Relaxed structures: VPd3

In VPd3, one Pd atom in 24 was replaced by Mg or Ge. All runs used one cell of 32 atoms, in which the atoms and the lattice relaxed.

VPd3 (Pm-3m), spin-polarized, relaxed in HISS (doubtful):
{"group": "Pm-3m", "cell": {"a": 3.953}, "sites": [["Pd", "3c", 0, 0.5, 0.5], ["V", "1a", 0, 0, 0]]}

Mg substituting for Pd in VPd3 (Pm-3m), 1 in 24, spin-polarized, relaxed in r2SCAN:
{"group": "P4/mmm", "cell": {"a": 7.828, "c": 7.686}, "sites": [["Mg", "1a", 0, 0, 0], ["Pd", "1b", 0, 0, 0.5], ["Pd", "1c", 0.5, 0.5, 0], ["Pd", "1d", 0.5, 0.5, 0.5], ["Pd", "2e", 0, 0.5, 0.5], ["Pd", "2f", 0, 0.5, 0], ["Pd", "8s", 0, 0.2497, 0.2441], ["Pd", "8t", 0.2497, 0.5, 0.2521], ["V", "4j", 0.2608, 0.2608, 0], ["V", "4k", 0.2478, 0.2478, 0.5]]}

Mg substituting for Pd in VPd3 (Pm-3m), 1 in 24, spin-polarized, relaxed in PBEsol:
{"group": "P4/mmm", "cell": {"a": 7.737, "c": 7.605}, "sites": [["Mg", "1a", 0, 0, 0], ["Pd", "1b", 0, 0, 0.5], ["Pd", "1c", 0.5, 0.5, 0], ["Pd", "1d", 0.5, 0.5, 0.5], ["Pd", "2e", 0, 0.5, 0.5], ["Pd", "2f", 0, 0.5, 0], ["Pd", "8s", 0, 0.25, 0.2456], ["Pd", "8t", 0.2496, 0.5, 0.2518], ["V", "4j", 0.2607, 0.2607, 0], ["V", "4k", 0.2481, 0.2481, 0.5]]}

Mg substituting for Pd in VPd3 (Pm-3m), 1 in 24, spin-polarized, relaxed in HSE06:
{"group": "P4/mmm", "cell": {"a": 7.883, "c": 7.673}, "sites": [["Mg", "1a", 0, 0, 0], ["Pd", "1b", 0, 0, 0.5], ["Pd", "1c", 0.5, 0.5, 0], ["Pd", "1d", 0.5, 0.5, 0.5], ["Pd", "2e", 0, 0.5, 0.5], ["Pd", "2f", 0, 0.5, 0], ["Pd", "8s", 0, 0.2495, 0.2443], ["Pd", "8t", 0.2491, 0.5, 0.2529], ["V", "4j", 0.2616, 0.2616, 0], ["V", "4k", 0.2488, 0.2488, 0.5]]}

Mg substituting for Pd in VPd3 (Pm-3m), 1 in 24, spin-polarized, relaxed in HISS (doubtful):
{"group": "P4/mmm", "cell": {"a": 8.071, "c": 7.632}, "sites": [["Mg", "1a", 0, 0, 0], ["Pd", "1b", 0, 0, 0.5], ["Pd", "1c", 0.5, 0.5, 0], ["Pd", "1d", 0.5, 0.5, 0.5], ["Pd", "2e", 0, 0.5, 0.5], ["Pd", "2f", 0, 0.5, 0], ["Pd", "8s", 0, 0.248, 0.2416], ["Pd", "8t", 0.2488, 0.5, 0.2539], ["V", "4j", 0.2619, 0.2619, 0], ["V", "4k", 0.2477, 0.2477, 0.5]]}

Ge substituting for Pd in VPd3 (Pm-3m), 1 in 24, spin-polarized, relaxed in r2SCAN:
{"group": "P4/mmm", "cell": {"a": 7.816, "c": 7.674}, "sites": [["Ge", "1a", 0, 0, 0], ["Pd", "1b", 0, 0, 0.5], ["Pd", "1c", 0.5, 0.5, 0], ["Pd", "1d", 0.5, 0.5, 0.5], ["Pd", "2e", 0, 0.5, 0.5], ["Pd", "2f", 0, 0.5, 0], ["Pd", "8s", 0, 0.2482, 0.2423], ["Pd", "8t", 0.2499, 0.5, 0.2516], ["V", "4j", 0.2587, 0.2587, 0], ["V", "4k", 0.2493, 0.2493, 0.5]]}

Ge substituting for Pd in VPd3 (Pm-3m), 1 in 24, spin-polarized, relaxed in PBEsol:
{"group": "P4/mmm", "cell": {"a": 7.723, "c": 7.607}, "sites": [["Ge", "1a", 0, 0, 0], ["Pd", "1b", 0, 0, 0.5], ["Pd", "1c", 0.5, 0.5, 0], ["Pd", "1d", 0.5, 0.5, 0.5], ["Pd", "2e", 0, 0.5, 0.5], ["Pd", "2f", 0, 0.5, 0], ["Pd", "8s", 0, 0.2484, 0.2436], ["Pd", "8t", 0.2498, 0.5, 0.2515], ["V", "4j", 0.2585, 0.2585, 0], ["V", "4k", 0.2497, 0.2497, 0.5]]}

Ge substituting for Pd in VPd3 (Pm-3m), 1 in 24, spin-polarized, relaxed in HSE06:
{"group": "P4/mmm", "cell": {"a": 7.857, "c": 7.672}, "sites": [["Ge", "1a", 0, 0, 0], ["Pd", "1b", 0, 0, 0.5], ["Pd", "1c", 0.5, 0.5, 0], ["Pd", "1d", 0.5, 0.5, 0.5], ["Pd", "2e", 0, 0.5, 0.5], ["Pd", "2f", 0, 0.5, 0], ["Pd", "8s", 0, 0.2474, 0.2398], ["Pd", "8t", 0.2498, 0.5, 0.2518], ["V", "4j", 0.2604, 0.2604, 0], ["V", "4k", 0.2498, 0.2498, 0.5]]}

Ge substituting for Pd in VPd3 (Pm-3m), 1 in 24, spin-polarized, relaxed in HISS:
{"group": "P4/mmm", "cell": {"a": 7.868, "c": 7.665}, "sites": [["Ge", "1a", 0, 0, 0], ["Pd", "1b", 0, 0, 0.5], ["Pd", "1c", 0.5, 0.5, 0], ["Pd", "1d", 0.5, 0.5, 0.5], ["Pd", "2e", 0, 0.5, 0.5], ["Pd", "2f", 0, 0.5, 0], ["Pd", "8s", 0, 0.247, 0.2388], ["Pd", "8t", 0.2497, 0.5, 0.2519], ["V", "4j", 0.2608, 0.2608, 0], ["V", "4k", 0.2496, 0.2496, 0.5]]}
